Relaxed structures from a DFT study of Mn on Zr's site in ZrO2 (Pca21)

They can include metastable forms and reference structures, such as a clean host or a free molecule. Learned potentials proposed many of the starting structures, and made any amorphous part.

A periodic cell (MnO128Zr63, charge -2, atomic moments summing to 4.8 μB), relaxed in r2SCAN:
192
Lattice="0 10.1442 10.1948 0 10.1442 -10.1948 -10.5722 10.1442 0" pbc="T T T"
O -1.274 10.325 -8.922
O -3.872 15.035 -8.919
O -6.507 15.402 -8.923
O -9.128 20.055 -8.873
O -7.213 18.087 -8.361
O -1.952 13.051 -8.343
Zr -0.166 9.004 -7.695
Zr -2.788 11.312 -7.685
Zr -5.445 14.033 -7.66
Zr -8.099 16.408 -7.65
O -1.416 10.344 -6.369
O -4.073 15.028 -6.371
O -6.717 15.399 -6.371
O -9.36 20.092 -6.349
O -0.71 7.957 -5.821
O -3.341 12.329 -5.815
O -5.988 13.024 -5.831
O -0.701 13.05 -5.773
O -8.633 17.399 -5.811
O -3.358 17.409 -5.831
O -5.997 18.1 -5.819
O -8.608 22.455 -5.751
Zr -2.468 8.961 -5.113
Zr -5.118 11.328 -5.109
Zr -7.77 14.03 -5.095
Zr -2.486 14.03 -5.1
Zr -10.418 16.403 -5.098
Zr -5.126 16.401 -5.107
Zr -7.774 19.109 -5.107
Zr -10.404 21.478 -5.105
O -1.218 5.25 -3.817
O -3.854 9.956 -3.828
O -6.496 10.322 -3.83
O -1.216 10.336 -3.823
O -9.13 15.044 -3.823
O -3.858 15.036 -3.821
O -6.497 15.409 -3.822
O -1.214 15.401 -3.814
O -9.149 20.101 -3.812
O -3.862 20.098 -3.824
O -6.508 20.481 -3.821
O -9.146 25.177 -3.809
O -1.937 7.959 -3.275
O -4.574 12.334 -3.278
O -7.206 13.022 -3.29
O -1.944 13.033 -3.257
O -9.871 17.414 -3.274
O -4.584 17.41 -3.278
O -7.231 18.104 -3.273
O -1.931 18.079 -3.309
O -7.231 23.183 -3.257
O -9.877 22.473 -3.25
Zr -2.807 6.256 -2.561
Zr -5.451 8.966 -2.555
Zr -0.164 8.965 -2.556
Zr -2.806 11.327 -2.561
Zr -5.454 14.03 -2.558
Zr -0.166 14.037 -2.551
Zr -8.096 16.398 -2.556
Zr -2.803 16.411 -2.552
Zr -5.457 19.105 -2.558
Zr -8.098 21.478 -2.556
Zr -0.178 3.851 -2.51
Zr -8.126 11.329 -2.526
O -1.437 5.31 -1.269
O -4.063 9.958 -1.279
O -1.429 10.338 -1.277
O -6.683 10.355 -1.276
O -4.074 15.027 -1.273
O -9.366 15.06 -1.277
O -6.719 15.403 -1.277
O -1.433 15.399 -1.271
O -9.364 20.107 -1.274
O -4.117 20.109 -1.274
O -1.512 20.382 -1.343
O -6.734 20.474 -1.274
O -9.362 25.166 -1.266
O -0.757 2.928 -0.759
O -8.618 12.384 -0.789
O -3.361 7.273 -0.734
O -6.002 7.957 -0.737
O -0.708 7.972 -0.719
O -3.346 12.33 -0.727
O -5.969 13.043 -0.72
O -0.711 13.03 -0.721
O -8.648 17.418 -0.73
O -3.363 17.407 -0.735
O -6.006 18.095 -0.727
O -0.71 18.076 -0.722
O -8.64 22.478 -0.719
O -3.374 22.47 -0.725
O -6.004 23.174 -0.73
O -8.623 27.518 -0.693
Zr -2.452 3.868 -0.013
Zr -5.13 6.261 -0.008
Zr -7.799 8.995 -0.017
Zr -2.486 8.963 -0.012
Zr -5.129 11.329 -0.013
Zr -7.785 14.014 -0.014
Zr -2.487 14.033 -0.009
Zr -10.422 16.401 -0.008
Zr -5.127 16.398 -0.01
Zr -7.777 19.104 -0.008
Zr -2.479 19.125 -0.008
Zr -10.416 21.475 -0.011
Zr -5.139 21.475 -0.008
Zr -7.77 24.184 -0.009
Zr -10.41 26.549 0.007
Mn -10.406 11.396 0.055
O -1.223 5.271 1.277
O -3.864 9.959 1.271
O -6.505 10.33 1.267
O -1.223 10.334 1.268
O -9.153 15.029 1.276
O -3.862 15.028 1.273
O -6.501 15.416 1.283
O -1.221 15.393 1.277
O -9.156 20.101 1.268
O -3.894 20.089 1.267
O -6.518 20.476 1.274
O -9.146 25.162 1.285
O -4.577 7.269 1.816
O -1.94 7.954 1.815
O -4.58 12.336 1.823
O -7.214 13.024 1.815
O -1.94 13.023 1.817
O -9.864 17.409 1.822
O -4.583 17.403 1.826
O -7.229 18.1 1.824
O -1.931 18.082 1.822
O -9.87 22.476 1.817
O -4.582 22.473 1.822
O -7.219 23.167 1.812
O -9.875 27.538 1.839
O -9.85 12.342 1.985
Zr -2.809 6.246 2.535
Zr -5.462 8.961 2.538
Zr -0.169 8.96 2.533
Zr -8.122 11.324 2.535
Zr -2.813 11.328 2.54
Zr -5.458 14.033 2.538
Zr -0.164 14.033 2.543
Zr -8.097 16.395 2.543
Zr -2.805 16.402 2.541
Zr -5.452 19.106 2.536
Zr -8.094 21.473 2.532
Zr -0.165 3.88 2.556
O -1.437 5.271 3.838
O -4.075 9.958 3.82
O -6.714 10.329 3.824
O -1.431 10.326 3.81
O -9.355 15.034 3.838
O -4.077 15.03 3.823
O -6.717 15.406 3.827
O -1.432 15.403 3.825
O -9.355 20.101 3.807
O -4.062 20.097 3.816
O -6.711 20.479 3.819
O -9.369 25.173 3.831
O -8.637 22.487 4.342
O -0.706 7.953 4.355
O -3.357 12.333 4.365
O -5.993 13.034 4.375
O -0.72 13.02 4.35
O -8.638 17.411 4.375
O -3.352 17.406 4.373
O -5.994 18.1 4.368
Zr -2.478 8.956 5.091
Zr -5.13 11.328 5.086
Zr -7.77 14.035 5.102
Zr -2.481 14.031 5.091
Zr -10.413 16.411 5.108
Zr -5.127 16.401 5.089
Zr -7.769 19.114 5.093
Zr -10.41 21.47 5.075
O -1.213 10.336 6.349
O -9.154 20.117 6.344
O -3.863 15.031 6.368
O -6.501 15.407 6.375
O -4.598 12.336 6.912
O -1.951 13.018 6.897
O -9.866 17.413 6.934
O -4.583 17.409 6.915
O -7.224 18.1 6.916
O -9.86 22.497 6.867
Zr -2.802 11.317 7.648
Zr -5.447 14.035 7.64
Zr -0.152 9.003 7.677
Zr -8.101 16.413 7.654
O -4.072 15.035 8.916
O -6.713 15.404 8.921
O -9.281 20.029 8.886

A periodic cell (MnO128Zr63, atomic moments summing to 2.9 μB), relaxed in r2SCAN:
192
Lattice="0 10.1442 10.1948 0 10.1442 -10.1948 -10.5722 10.1442 0" pbc="T T T"
O -1.102 10.419 -9.064
O -3.849 15.014 -8.925
O -6.503 15.407 -8.908
O -7.242 18.126 -8.364
O -1.945 13.064 -8.308
Zr -0.16 9.015 -7.718
Zr -2.791 11.339 -7.669
Zr -5.452 14.032 -7.64
Zr -8.095 16.404 -7.635
O -1.411 10.339 -6.422
O -4.076 15.027 -6.368
O -6.726 15.394 -6.358
O -9.342 20.104 -6.398
O -0.702 7.964 -5.843
O -3.35 12.323 -5.823
O -5.999 13.024 -5.804
O -0.705 13.026 -5.815
O -8.643 17.397 -5.813
O -3.369 17.409 -5.842
O -6.004 18.09 -5.831
O -8.653 22.496 -5.846
Zr -2.47 8.959 -5.125
Zr -5.126 11.318 -5.097
Zr -7.782 14.023 -5.082
Zr -2.487 14.02 -5.097
Zr -10.431 16.411 -5.086
Zr -5.13 16.395 -5.098
Zr -7.774 19.095 -5.105
Zr -10.41 21.466 -5.114
O -1.204 5.236 -3.786
O -3.863 9.942 -3.823
O -6.509 10.333 -3.804
O -1.225 10.323 -3.847
O -9.155 15.016 -3.798
O -3.863 15.023 -3.818
O -6.508 15.388 -3.813
O -1.216 15.376 -3.813
O -9.156 20.095 -3.832
O -3.867 20.083 -3.819
O -6.513 20.468 -3.816
O -9.148 25.168 -3.807
O -1.934 7.929 -3.298
O -4.588 12.328 -3.27
O -1.943 13.011 -3.271
O -9.866 17.4 -3.265
O -4.59 17.398 -3.277
O -7.234 18.084 -3.283
O -1.925 18.051 -3.339
O -9.875 22.468 -3.282
O -7.236 23.165 -3.279
O -7.252 13.021 -3.228
Zr -0.178 8.951 -2.565
Zr -2.818 11.319 -2.559
Zr -8.096 16.39 -2.552
Zr -2.805 16.399 -2.559
Zr -8.102 21.467 -2.555
Zr -0.148 3.828 -2.515
Zr -2.79 6.23 -2.533
Zr -5.454 8.944 -2.55
Zr -8.135 11.314 -2.51
Zr -5.461 14.02 -2.547
Zr -0.168 14.02 -2.548
Zr -5.464 19.097 -2.549
O -1.621 20.281 -1.416
O -4.09 9.954 -1.268
O -6.751 10.303 -1.259
O -1.442 10.312 -1.285
O -4.084 15.014 -1.263
O -6.714 15.401 -1.262
O -1.442 15.386 -1.266
O -9.382 20.091 -1.272
O -4.167 20.116 -1.261
O -6.761 20.465 -1.262
O -9.364 25.179 -1.261
O -1.417 5.143 -1.236
O -9.349 14.993 -1.243
O -0.73 7.911 -0.753
O -3.37 17.413 -0.752
O -8.657 27.592 -0.759
O -3.347 7.244 -0.725
O -6 7.949 -0.712
O -3.364 12.332 -0.726
O -6.035 13.003 -0.722
O -0.721 13.017 -0.722
O -8.648 17.39 -0.724
O -6.02 18.084 -0.726
O -0.731 18.055 -0.728
O -8.652 22.485 -0.732
O -3.357 22.461 -0.716
O -6.011 23.17 -0.732
O -0.622 2.668 -0.628
O -8.654 12.288 -0.587
Zr -2.458 3.81 0.037
Zr -5.122 6.24 -0.011
Zr -2.489 8.95 -0.008
Zr -7.782 8.959 0.008
Zr -5.126 11.325 0.003
Zr -2.493 14.03 0
Zr -7.759 14.056 0.027
Zr -10.409 16.39 0.006
Zr -5.121 16.403 -0.012
Zr -7.781 19.092 0
Zr -2.498 19.116 -0.022
Zr -10.415 21.47 -0.008
Zr -5.153 21.474 0.001
Zr -7.777 24.18 -0.001
Zr -10.418 26.547 -0.006
Mn -10.17 11.432 0.195
O -9.135 10.068 1.243
O -1.204 5.263 1.298
O -3.856 9.956 1.278
O -6.488 10.337 1.292
O -1.221 10.327 1.262
O -9.141 15.038 1.305
O -3.851 15.046 1.287
O -6.499 15.406 1.283
O -1.215 15.423 1.293
O -9.146 20.107 1.281
O -3.839 20.122 1.278
O -6.5 20.466 1.285
O -9.145 25.185 1.293
O -4.585 7.255 1.817
O -1.935 7.949 1.81
O -4.578 12.346 1.817
O -9.874 12.351 1.8
O -1.934 13.031 1.826
O -9.856 17.418 1.81
O -4.561 17.422 1.81
O -7.216 18.098 1.833
O -1.925 18.152 1.838
O -9.864 22.483 1.823
O -4.575 22.488 1.826
O -7.217 23.162 1.817
O -9.838 27.6 1.79
O -7.219 13.051 1.853
Zr -2.81 6.251 2.54
Zr -5.436 8.953 2.548
Zr -0.166 8.963 2.538
Zr -2.806 11.331 2.544
Zr -8.091 21.473 2.549
Zr -0.166 3.922 2.573
Zr -8.044 11.345 2.565
Zr -5.433 14.045 2.56
Zr -0.163 14.034 2.555
Zr -8.091 16.416 2.568
Zr -2.794 16.422 2.553
Zr -5.438 19.107 2.551
O -1.437 5.259 3.839
O -4.072 9.964 3.824
O -6.707 10.331 3.836
O -1.426 10.33 3.805
O -4.066 15.04 3.835
O -6.711 15.408 3.835
O -1.433 15.404 3.845
O -9.354 20.096 3.837
O -4.058 20.101 3.821
O -6.707 20.478 3.832
O -9.369 25.182 3.84
O -9.366 15.05 3.85
O -0.714 7.948 4.339
O -3.353 12.337 4.376
O -6.002 13.021 4.371
O -0.71 13.019 4.374
O -8.638 17.413 4.388
O -3.356 17.413 4.367
O -5.991 18.101 4.377
O -8.638 22.478 4.365
Zr -2.478 8.954 5.086
Zr -5.125 11.326 5.102
Zr -7.769 14.042 5.101
Zr -2.474 14.027 5.114
Zr -10.427 16.425 5.129
Zr -5.119 16.405 5.107
Zr -7.765 19.115 5.107
Zr -10.414 21.462 5.09
O -1.213 10.326 6.337
O -3.851 15.029 6.382
O -6.502 15.397 6.378
O -9.143 20.086 6.414
O -4.598 12.337 6.911
O -1.926 13.013 6.948
O -9.871 17.406 6.932
O -4.57 17.389 6.939
O -7.21 18.085 6.913
O -9.851 22.475 6.902
Zr -2.819 11.308 7.645
Zr -5.451 14.029 7.645
Zr -8.105 16.404 7.639
Zr -0.194 8.993 7.686
O -4.074 15.015 8.924
O -6.725 15.405 8.93
O -9.498 20.23 8.984

A periodic cell (MnO64Zr31, charge +3), relaxed in HSE06:
96
Lattice="10.5722 0 0 5.2861 -10.1442 0 5.2861 0 -10.1948" pbc="T T T"
Zr 10.739 -3.96 -10.193
Zr 15.99 -3.866 -10.192
Zr 16.042 -8.925 -10.137
Zr 13.403 -6.244 -10.145
Zr 18.516 -6.234 -10.082
Zr 8.177 -1.295 -10.087
Mn 10.931 -8.899 -10.039
O 20.379 -9.903 -9.258
O 14.81 -10.024 -8.891
O 12.005 -5.264 -8.866
O 17.273 -5.203 -8.875
O 9.355 -4.895 -8.892
O 14.639 -4.878 -8.901
O 6.889 -0.162 -8.878
O 12.201 -0.058 -8.865
O 11.333 -7.973 -8.623
O 11.381 -2.801 -8.502
O 16.626 -7.819 -8.418
O 8.731 -7.296 -8.423
O 13.978 -7.289 -8.389
O 6.073 -2.831 -8.421
O 14.012 -2.128 -8.413
O 8.748 -2.232 -8.347
Zr 5.211 -1.199 -7.655
Zr 13.177 -8.981 -7.621
Zr 10.395 -6.176 -7.579
Zr 15.667 -6.209 -7.581
Zr 7.772 -3.86 -7.596
Zr 13.068 -3.821 -7.631
Zr 10.515 -1.21 -7.571
Zr 18.293 -8.816 -7.525
O 9.166 -9.942 -6.517
O 14.449 -9.963 -6.355
O 9.145 -4.903 -6.364
O 6.525 -0.149 -6.37
O 6.481 -5.208 -6.341
O 11.758 -5.173 -6.334
O 14.388 -4.879 -6.348
O 11.778 -0.108 -6.276
O 12.424 -7.862 -5.979
O 9.797 -7.296 -5.897
O 7.196 -2.84 -5.853
O 12.46 -2.772 -5.908
O 4.566 -2.16 -5.873
O 7.152 -7.884 -5.79
O 15.108 -7.272 -5.818
O 9.852 -2.201 -5.846
Zr 10.733 -8.953 -5.122
Zr 8.097 -6.229 -5.069
Zr 13.337 -6.249 -5.085
Zr 5.424 -3.82 -5.09
Zr 8.085 -1.173 -5.096
Zr 13.379 -1.143 -5.096
Zr 15.981 -8.933 -5.008
Zr 10.744 -3.834 -5.031
O 9.34 -9.946 -3.863
O 14.621 -9.977 -3.836
O 6.696 -5.245 -3.813
O 12.026 -5.228 -3.781
O 9.364 -4.922 -3.818
O 14.64 -4.866 -3.822
O 6.688 -0.186 -3.821
O 11.994 -0.185 -3.671
O 11.288 -7.902 -3.372
O 8.681 -2.271 -3.358
O 3.361 -2.239 -3.373
O 8.625 -7.276 -3.278
O 13.971 -7.304 -3.307
O 6.014 -2.867 -3.296
O 11.3 -2.871 -3.259
O 6.002 -7.924 -3.212
Zr 5.129 -6.192 -2.669
Zr 12.999 -8.967 -2.566
Zr 7.769 -3.901 -2.561
Zr 5.061 -1.203 -2.559
Zr 7.768 -8.925 -2.507
Zr 10.41 -6.26 -2.543
Zr 13.045 -3.867 -2.519
Zr 10.294 -1.193 -2.521
O 8.808 -0.098 -1.44
O 8.963 -10.115 -1.28
O 9.116 -4.912 -1.259
O 6.464 -5.38 -1.24
O 3.836 -5.17 -1.241
O 11.735 -5.226 -1.226
O 6.3 -0.159 -1.222
O 6.143 -10.019 -1.066
O 12.551 -7.909 -0.77
O 9.813 -7.336 -0.793
O 7.184 -2.932 -0.79
O 1.889 -2.817 -0.769
O 4.523 -2.373 -0.821
O 9.831 -2.217 -0.744
O 4.738 -7.873 -0.613
O 7.273 -8.072 -0.538
Zr 7.993 -1.268 -0.026

A periodic cell (MnO64Zr31, charge +1, net moment 2 μB), relaxed in HSE06:
96
Lattice="10.5722 0 0 5.2861 -10.1442 0 5.2861 0 -10.1948" pbc="T T T"
Zr 16.025 -8.947 -10.174
Zr 13.386 -6.221 -10.155
Zr 8.107 -1.228 -10.192
Zr 18.596 -6.235 -10.111
Mn 11.058 -9.009 -9.919
O 20.141 -9.931 -9.075
O 14.713 -9.975 -8.917
O 12.015 -5.236 -8.889
O 17.302 -5.21 -8.894
O 9.38 -4.884 -8.902
O 14.652 -4.887 -8.906
O 6.796 -0.083 -8.928
O 12.088 -0.123 -8.911
O 11.279 -7.969 -8.383
O 16.602 -7.886 -8.411
O 13.943 -7.26 -8.372
O 8.654 -7.233 -8.362
O 6.038 -2.817 -8.422
O 11.316 -2.838 -8.434
O 8.66 -2.182 -8.394
O 13.953 -2.157 -8.376
Zr 5.137 -1.162 -7.674
Zr 13.121 -8.92 -7.582
Zr 18.366 -8.911 -7.644
Zr 10.403 -6.236 -7.607
Zr 15.696 -6.241 -7.613
Zr 7.777 -3.852 -7.614
Zr 13.051 -3.846 -7.622
Zr 10.449 -1.184 -7.639
O 9.145 -9.957 -6.42
O 14.446 -9.967 -6.372
O 6.475 -5.222 -6.355
O 9.119 -4.909 -6.357
O 14.403 -4.887 -6.354
O 6.511 -0.161 -6.389
O 11.791 -0.162 -6.354
O 11.761 -5.218 -6.345
O 7.206 -7.927 -5.86
O 4.559 -2.182 -5.859
O 9.847 -2.215 -5.882
O 12.489 -7.917 -5.839
O 9.848 -7.279 -5.824
O 15.127 -7.28 -5.844
O 7.197 -2.856 -5.848
O 12.482 -2.842 -5.849
Zr 10.732 -8.968 -5.097
Zr 16.026 -8.956 -5.093
Zr 8.085 -6.27 -5.077
Zr 13.372 -6.242 -5.074
Zr 10.724 -3.858 -5.053
Zr 5.435 -3.846 -5.095
Zr 8.102 -1.187 -5.098
Zr 13.38 -1.173 -5.099
O 14.657 -9.971 -3.858
O 9.348 -9.966 -3.833
O 6.71 -5.243 -3.81
O 12.02 -5.246 -3.798
O 9.367 -4.931 -3.812
O 14.659 -4.893 -3.817
O 6.712 -0.19 -3.834
O 12.006 -0.179 -3.773
O 8.668 -2.255 -3.36
O 6.018 -7.919 -3.318
O 11.272 -7.935 -3.301
O 13.962 -7.283 -3.272
O 6.003 -2.866 -3.294
O 11.293 -2.877 -3.271
O 3.358 -2.228 -3.32
O 8.607 -7.29 -3.245
Zr 13.036 -8.976 -2.569
Zr 5.142 -6.244 -2.62
Zr 7.77 -3.873 -2.552
Zr 5.098 -1.192 -2.56
Zr 7.706 -8.971 -2.509
Zr 10.39 -6.274 -2.537
Zr 13.042 -3.891 -2.533
Zr 10.371 -1.159 -2.506
O 8.922 -0.025 -1.431
O 9.045 -10.009 -1.27
O 6.469 -5.304 -1.252
O 3.844 -5.063 -1.252
O 9.108 -4.908 -1.26
O 6.376 -0.14 -1.265
O 11.743 -5.25 -1.245
O 1.07 -0.093 -1.175
O 1.919 -2.87 -0.76
O 7.192 -2.877 -0.769
O 4.533 -2.264 -0.781
O 9.833 -2.249 -0.758
O 12.593 -7.926 -0.738
O 4.749 -7.628 -0.668
O 9.811 -7.308 -0.742
O 7.097 -7.966 -0.583
Zr 5.456 -3.899 -0.002
Zr 10.717 -3.874 -0.003
Zr 8.084 -1.194 -0.022

A periodic cell (MnO64Zr31, net moment 3 μB), relaxed in HSE06:
96
Lattice="10.5722 0 0 5.2861 -10.1442 0 5.2861 0 -10.1948" pbc="T T T"
Zr 16.001 -8.944 -10.177
Zr 10.738 -3.886 -10.182
Zr 8.066 -1.197 -10.169
Zr 18.684 -6.328 -10.136
Zr 13.381 -6.22 -10.149
Mn 10.978 -8.842 -9.998
O 20.06 -9.876 -9.056
O 14.672 -9.967 -8.913
O 12.026 -5.215 -8.876
O 17.32 -5.232 -8.902
O 9.387 -4.874 -8.882
O 14.666 -4.877 -8.893
O 12.046 -0.139 -8.912
O 6.74 -0.047 -8.949
O 11.278 -7.908 -8.412
O 16.585 -7.91 -8.392
O 13.941 -7.251 -8.359
O 6.038 -2.807 -8.425
O 11.313 -2.83 -8.412
O 8.643 -2.178 -8.386
O 13.947 -2.143 -8.367
O 8.642 -7.229 -8.319
Zr 18.355 -8.929 -7.652
Zr 5.128 -1.126 -7.704
Zr 13.095 -8.927 -7.61
Zr 10.4 -6.21 -7.595
Zr 15.706 -6.245 -7.616
Zr 7.763 -3.87 -7.623
Zr 13.06 -3.841 -7.609
Zr 10.428 -1.173 -7.641
O 9.146 -9.953 -6.415
O 14.432 -9.964 -6.377
O 6.502 -0.156 -6.398
O 11.79 -0.165 -6.359
O 6.472 -5.224 -6.348
O 11.762 -5.208 -6.339
O 9.112 -4.898 -6.342
O 14.406 -4.889 -6.339
O 4.568 -2.187 -5.858
O 9.852 -2.208 -5.875
O 7.213 -7.933 -5.841
O 12.484 -7.914 -5.85
O 9.854 -7.27 -5.811
O 15.136 -7.281 -5.832
O 7.199 -2.861 -5.837
O 12.484 -2.844 -5.834
Zr 10.732 -8.96 -5.093
Zr 16.026 -8.961 -5.092
Zr 8.081 -6.268 -5.062
Zr 13.386 -6.251 -5.063
Zr 5.433 -3.858 -5.07
Zr 8.098 -1.19 -5.096
Zr 13.391 -1.175 -5.101
Zr 10.723 -3.855 -5.043
O 14.658 -9.975 -3.858
O 9.352 -9.971 -3.828
O 6.72 -5.248 -3.791
O 12.021 -5.246 -3.8
O 9.374 -4.931 -3.801
O 14.667 -4.921 -3.782
O 6.712 -0.185 -3.831
O 12.01 -0.19 -3.783
O 8.663 -2.261 -3.36
O 6.004 -7.935 -3.303
O 11.264 -7.939 -3.301
O 13.935 -7.291 -3.261
O 6 -2.866 -3.279
O 11.288 -2.877 -3.264
O 3.362 -2.237 -3.324
O 8.604 -7.289 -3.238
Zr 7.698 -8.969 -2.501
Zr 13.025 -8.978 -2.543
Zr 5.128 -6.308 -2.502
Zr 10.395 -6.273 -2.526
Zr 7.767 -3.883 -2.543
Zr 13.048 -3.9 -2.528
Zr 5.088 -1.197 -2.543
Zr 10.365 -1.159 -2.498
O 8.902 -0.043 -1.431
O 9.034 -10.019 -1.268
O 11.762 -5.25 -1.255
O 9.119 -4.904 -1.251
O 6.358 -0.151 -1.259
O 6.486 -5.279 -1.233
O 3.842 -5.01 -1.23
O 1.026 -0.032 -1.213
O 7.189 -2.867 -0.759
O 1.908 -2.837 -0.772
O 4.524 -2.253 -0.758
O 12.485 -7.94 -0.738
O 9.805 -7.294 -0.736
O 9.836 -2.249 -0.737
O 7.184 -7.974 -0.595
O 4.654 -7.482 -0.632
Zr 10.74 -3.888 0.001
Zr 8.075 -1.185 -0.014

A periodic cell (MnO64Zr31, charge -1, net moment 4 μB), relaxed in HSE06:
96
Lattice="10.5722 0 0 5.2861 -10.1442 0 5.2861 0 -10.1948" pbc="T T T"
Zr 13.366 -6.266 -10.175
Zr 18.685 -6.309 -10.16
Zr 10.732 -3.885 -10.192
Mn 10.845 -8.812 -10.011
O 19.974 -9.867 -9.028
O 6.69 -0.063 -8.978
O 14.641 -9.969 -8.939
O 12.016 -5.229 -8.899
O 17.297 -5.245 -8.903
O 9.367 -4.864 -8.904
O 14.652 -4.882 -8.904
O 12.014 -0.164 -8.946
O 16.575 -7.934 -8.39
O 13.941 -7.256 -8.37
O 11.298 -2.854 -8.401
O 6.011 -2.829 -8.404
O 8.622 -2.171 -8.374
O 13.937 -2.147 -8.382
O 8.633 -7.223 -8.319
O 11.313 -7.891 -8.144
Zr 18.35 -8.946 -7.684
Zr 10.403 -1.176 -7.669
Zr 5.128 -1.113 -7.724
Zr 13.052 -8.928 -7.632
Zr 15.703 -6.25 -7.635
Zr 10.402 -6.218 -7.592
Zr 7.76 -3.871 -7.641
Zr 13.06 -3.858 -7.636
O 14.444 -9.966 -6.392
O 9.158 -9.948 -6.42
O 6.478 -5.232 -6.356
O 14.416 -4.887 -6.356
O 6.513 -0.183 -6.401
O 11.799 -0.173 -6.409
O 11.784 -5.224 -6.341
O 9.118 -4.886 -6.343
O 4.58 -2.189 -5.864
O 9.87 -2.203 -5.863
O 7.227 -7.942 -5.846
O 15.159 -7.266 -5.831
O 9.871 -7.242 -5.751
O 7.213 -2.874 -5.83
O 12.5 -2.856 -5.84
O 12.553 -7.975 -5.733
Zr 10.755 -8.952 -5.108
Zr 16.037 -8.97 -5.124
Zr 8.086 -6.271 -5.066
Zr 13.4 -6.256 -5.063
Zr 5.444 -3.866 -5.085
Zr 10.736 -3.868 -5.06
Zr 8.109 -1.192 -5.112
Zr 13.405 -1.177 -5.128
O 14.661 -9.974 -3.868
O 12.011 -0.168 -3.874
O 9.363 -9.979 -3.848
O 6.732 -5.251 -3.797
O 12.027 -5.251 -3.803
O 9.381 -4.923 -3.803
O 14.677 -4.924 -3.796
O 6.721 -0.195 -3.839
O 5.995 -7.957 -3.296
O 11.262 -7.965 -3.266
O 6.001 -2.873 -3.283
O 11.299 -2.885 -3.268
O 8.662 -2.252 -3.349
O 3.362 -2.227 -3.32
O 8.605 -7.283 -3.23
O 13.934 -7.28 -3.241
Zr 13.049 -8.987 -2.556
Zr 5.11 -1.19 -2.563
Zr 7.71 -9.003 -2.52
Zr 5.129 -6.312 -2.497
Zr 10.392 -6.285 -2.532
Zr 7.773 -3.884 -2.545
Zr 13.056 -3.898 -2.524
Zr 10.409 -1.164 -2.525
O 14.298 -10.125 -1.411
O 9.139 -9.965 -1.285
O 11.764 -5.275 -1.264
O 3.848 -4.97 -1.252
O 9.115 -4.915 -1.26
O 1.287 -0.299 -1.346
O 6.437 -0.177 -1.284
O 6.485 -5.265 -1.246
O 7.202 -2.868 -0.754
O 4.54 -2.226 -0.764
O 12.49 -7.96 -0.73
O 9.818 -7.286 -0.721
O 1.952 -2.923 -0.713
O 9.855 -2.245 -0.745
O 7.136 -7.987 -0.646
O 4.592 -7.372 -0.637
Zr 10.725 -8.966 -0.01
Zr 10.746 -3.9 -0.001
Zr 2.77 -1.165 -0.032
Zr 8.099 -1.171 -0.037

A periodic cell (MnO64Zr31, charge -2, net moment 5 μB), relaxed in HSE06:
96
Lattice="10.5722 0 0 5.2861 -10.1442 0 5.2861 0 -10.1948" pbc="T T T"
Zr 10.724 -3.87 -10.193
Zr 16.03 -3.898 -10.181
Zr 13.384 -1.176 -10.19
Mn 10.74 -8.878 -10.116
O 14.636 -9.971 -8.93
O 19.876 -9.992 -8.908
O 17.294 -5.255 -8.908
O 12.012 -5.246 -8.916
O 9.368 -4.894 -8.918
O 14.659 -4.898 -8.907
O 6.744 -0.23 -8.855
O 11.977 -0.191 -8.933
O 16.576 -7.955 -8.378
O 8.643 -7.263 -8.362
O 13.943 -7.284 -8.395
O 5.998 -2.877 -8.373
O 11.293 -2.874 -8.376
O 8.654 -2.22 -8.376
O 13.939 -2.223 -8.375
O 11.32 -7.921 -8.21
Zr 18.354 -8.981 -7.681
Zr 15.7 -6.265 -7.651
Zr 5.123 -1.151 -7.676
Zr 10.392 -1.188 -7.663
Zr 13.024 -8.961 -7.643
Zr 10.408 -6.262 -7.626
Zr 7.76 -3.889 -7.645
Zr 13.056 -3.89 -7.642
O 9.146 -9.958 -6.366
O 14.43 -9.98 -6.38
O 6.481 -5.248 -6.362
O 11.78 -5.245 -6.355
O 9.122 -4.894 -6.354
O 14.42 -4.901 -6.366
O 11.793 -0.187 -6.394
O 6.488 -0.18 -6.342
O 12.533 -7.966 -5.762
O 7.23 -7.946 -5.849
O 9.871 -7.258 -5.79
O 15.15 -7.276 -5.846
O 7.219 -2.871 -5.829
O 12.508 -2.874 -5.821
O 4.574 -2.202 -5.829
O 9.868 -2.204 -5.842
Zr 10.746 -8.953 -5.083
Zr 16.039 -8.966 -5.122
Zr 8.091 -6.269 -5.081
Zr 13.394 -6.262 -5.08
Zr 5.452 -3.882 -5.088
Zr 10.738 -3.878 -5.08
Zr 8.105 -1.188 -5.093
Zr 13.395 -1.183 -5.101
O 12.01 -0.161 -3.853
O 9.378 -9.983 -3.824
O 14.672 -9.965 -3.843
O 6.753 -5.221 -3.82
O 12.02 -5.244 -3.815
O 9.386 -4.902 -3.813
O 14.666 -4.906 -3.814
O 6.739 -0.179 -3.808
O 11.276 -7.951 -3.263
O 6.004 -7.925 -3.332
O 8.651 -7.276 -3.284
O 13.922 -7.276 -3.284
O 5.997 -2.859 -3.285
O 11.286 -2.867 -3.274
O 3.354 -2.202 -3.285
O 8.652 -2.222 -3.316
Zr 7.727 -8.956 -2.519
Zr 13.061 -8.969 -2.536
Zr 5.112 -6.288 -2.5
Zr 10.406 -6.266 -2.543
Zr 7.769 -3.875 -2.542
Zr 13.046 -3.879 -2.536
Zr 5.119 -1.178 -2.539
Zr 10.421 -1.153 -2.513
O 14.327 -10.087 -1.354
O 9.142 -9.943 -1.272
O 11.779 -5.255 -1.273
O 6.477 -5.215 -1.27
O 9.126 -4.902 -1.272
O 3.843 -4.849 -1.268
O 1.283 -0.256 -1.314
O 6.455 -0.165 -1.271
O 7.244 -7.882 -0.804
O 4.52 -7.213 -0.775
O 12.5 -7.962 -0.72
O 9.879 -7.255 -0.725
O 1.933 -2.894 -0.711
O 7.202 -2.86 -0.743
O 4.562 -2.184 -0.734
O 9.859 -2.23 -0.73
Zr 10.724 -8.957 -0.003
Zr 8.079 -6.271 -0.005
Zr 13.415 -6.277 -0.006
Zr 2.767 -1.154 -0.008
